Ba2Hf3S8 (C2/m)

This crystal was modelled from Sr2Hf3S8 (C2/m) by replacing Sr by Ba.

How was it computed?
Our DFT code relaxed the cell in r2SCAN, with our DFT code's soft PAW datasets, plane waves to 500 eV, Gaussian smearing of 0.02 eV. That geometry also served for the hybrid HSE06 (VASP). A copy was also relaxed with PBEsol (our DFT code).

Computing times, on virtual CPUs of a shared AMD EPYC server
Method | k-points | One run
r2SCAN (our DFT code) | 4×4×4 | 98 s on 1 CPU
PBEsol (our DFT code) | 4×4×4 | 58 s on 1 CPU
GLLB-SC (GPAW) | 4×4×4 | not given
MVS (VASP) | 4×4×4 | not given
M08-HX (VASP) | 2×2×2 | not given
HSE06 (VASP) | 2×2×2 | not given
One run is the wall time to compute the 13-atom cell from scratch, at fixed geometry with those k-points, plus any analysis of its bands, orbitals and charges, which differs between methods.

The formation energy's elemental references include the S8 molecule.

Where are the atoms?
The crystal is monoclinic (C2/m). Its primitive cell in fractional coordinates:
a, b, c = 8.395, 8.395, 6.553 Å; α, β, γ = 106.17°, 106.17°, 54.01°
S 0.0974 0.0974 0.3973
S 0.9026 0.9026 0.6027
S 0.3923 0.3923 0.5372
S 0.6077 0.6077 0.4628
S 0.8685 0.3287 0.8917
S 0.1315 0.6713 0.1083
S 0.6713 0.1315 0.1083
S 0.3287 0.8685 0.8917
Ba 0.2637 0.2637 0.8282
Ba 0.7363 0.7363 0.1718
Hf 0 0 0
Hf 0.7381 0.2619 0.5
Hf 0.2619 0.7381 0.5

What does the calculation predict?
Method | Band gap (eV) | Formation energy (eV/atom) | Volume per atom (Å³) | Mean static permittivity
r2SCAN | 2.05 | −2.054 | 27.30 | 17.9
HSE06 | 2.61 | n/a | n/a | n/a
PBEsol | 1.58 | −1.800 | 26.35 | 19.8

In r2SCAN the gap is indirect; the valence edge is mainly S p; the conduction edge is mainly Hf d. M08-HX typically makes a semiconductor's gap 2.1 eV too wide. The hybrid M08-HX in the program VASP disagrees on the band gap, giving 4.91 eV.

What is known of its stability?
At 0 K, r2SCAN finds no imaginary vibration at the zone centre.